Relaxed structures: CeRh2Si2

In CeRh2Si2, one Rh atom in 10 was replaced by Co, Ag or Ir. All runs used one cell of 25 atoms, in which the atoms and the lattice relaxed.

CeRh2Si2 (I4/mmm), spin-polarized, relaxed in PBEsol (VASP):
{"group": "I4/mmm", "cell": {"a": 4.039, "c": 10.026}, "sites": [["Ce", "2a", 0, 0, 0], ["Rh", "4d", 0, 0.5, 0.25], ["Si", "4e", 0, 0, 0.3783]]}

CeRh2Si2 (I4/mmm), spin-polarized, relaxed in r2SCAN (our DFT code) (doubtful):
{"group": "I4/mmm", "cell": {"a": 4.093, "c": 10.085}, "sites": [["Ce", "2a", 0, 0, 0], ["Rh", "4d", 0, 0.5, 0.25], ["Si", "4e", 0, 0, 0.3757]]}

Co substituting for Rh in CeRh2Si2 (I4/mmm), 1 in 10, spin-polarized, relaxed in PBEsol (VASP):
{"group": "I-4", "cell": {"a": 9.001, "c": 9.993}, "sites": [["Ce", "2a", 0, 0, 0], ["Ce", "8g", 0.1003, 0.6999, 0.5006], ["Co", "2d", 0, 0.5, 0.75], ["Rh", "2c", 0, 0.5, 0.25], ["Rh", "8g", 0.0998, 0.2009, 0.7505], ["Rh", "8g", 0.1007, 0.1996, 0.2489], ["Si", "4e", 0, 0, 0.3784], ["Si", "8g", 0.0972, 0.6935, 0.8757], ["Si", "8g", 0.1, 0.6995, 0.1209]]}

Ag substituting for Rh in CeRh2Si2 (I4/mmm), 1 in 10, spin-polarized, relaxed in PBEsol (VASP):
{"group": "I-4", "cell": {"a": 9.056, "c": 10.063}, "sites": [["Ag", "2d", 0, 0.5, 0.75], ["Ce", "2a", 0, 0, 0], ["Ce", "8g", 0.0992, 0.7007, 0.4984], ["Rh", "2c", 0, 0.5, 0.25], ["Rh", "8g", 0.0995, 0.1998, 0.7487], ["Rh", "8g", 0.1005, 0.2003, 0.2513], ["Si", "4e", 0, 0, 0.378], ["Si", "8g", 0.0997, 0.7012, 0.1226], ["Si", "8g", 0.1032, 0.7078, 0.8843]]}

Ir substituting for Rh in CeRh2Si2 (I4/mmm), 1 in 10, spin-polarized, relaxed in PBEsol (VASP):
{"group": "I-4", "cell": {"a": 9.035, "c": 10.03}, "sites": [["Ce", "2a", 0, 0, 0], ["Ce", "8g", 0.0998, 0.6999, 0.5003], ["Ir", "2d", 0, 0.5, 0.75], ["Rh", "2c", 0, 0.5, 0.25], ["Rh", "8g", 0.0998, 0.2001, 0.2501], ["Rh", "8g", 0.1002, 0.1996, 0.7502], ["Si", "4e", 0, 0, 0.3784], ["Si", "8g", 0.0999, 0.6998, 0.1217], ["Si", "8g", 0.1003, 0.7005, 0.8784]]}
